Crystal record: TaW5Re (Fmm2)

TaW5Re was modelled from TaW5Mo (Fmm2; itself made from W by substitution) by replacing Mo by Re.

How was it computed?
We optimised the atoms and lattice with plane-wave r2SCAN in our DFT code, keeping the symmetry. For comparison we relaxed it with the hybrid HSE06 (our DFT code) and PBEsol (our DFT code).

Computing times, on virtual CPUs of a shared AMD EPYC server
Method | k-points | One run
r2SCAN (our DFT code) | 15×15×15 | 5.7 min on 2 CPUs
r2SCAN (VASP) | 15×15×15 | not given
PBEsol (our DFT code) | 15×15×15 | 3.1 min on 2 CPUs
r2SCAN+rVV10 (our DFT code) | 15×15×15 | 2.3 min on 2 CPUs
HSE06 (our DFT code) | 12×12×12 | 85 s on 16 CPUs
One run is the wall time to compute the 7-atom cell from scratch, at fixed geometry with those k-points, plus any analysis of its bands, orbitals and charges, which differs between methods.

HSE06 tends to make a metal's bands too wide and its moments too large, so a GGA is often nearer to measurement. The density of states is a broadened average over interpolated bands, and can be 20% or more from the value at the Fermi level itself.

What does the calculation predict?
Property | Method and value
Formation energy (eV/atom) | r2SCAN gives 0.003, HSE06 gives 0.000, PBEsol gives 0.010
Volume per atom (Å³) | r2SCAN gives 15.99, HSE06 gives 15.90, PBEsol gives 15.77
Bulk modulus (GPa) | PBEsol gives 313
Density of states at E_F (states/eV per atom) | r2SCAN gives 0.55, HSE06 gives 0.43, PBEsol gives 0.60
Shear modulus (GPa) | PBEsol gives 138
Debye temperature from elasticity (K) | PBEsol gives 354

It has no band gap in r2SCAN, and the states at the Fermi level are mainly W d and Re d. It has none in HSE06 either.

What is known of its stability?
At 0 K, PBEsol finds no imaginary vibration at the zone centre.

Where are the atoms?
The crystal is orthorhombic (Fmm2). Its primitive cell in JSON:
{"lattice_angstrom": [[-2.7521, 0.0031, 0.0], [-0.9286, 2.5907, 0.0], [0.9117, 1.2938, -15.7069]], "species": ["Re", "Ta", "W", "W", "W", "W", "W"], "fractional": [[0.1426, 0.8574, 0.2853], [0.857, 0.143, 0.714], [0.0017, 0.9983, 0.0034], [0.4308, 0.5692, 0.8616], [0.283, 0.717, 0.566], [0.7123, 0.2877, 0.4247], [0.5725, 0.4275, 0.1451]]}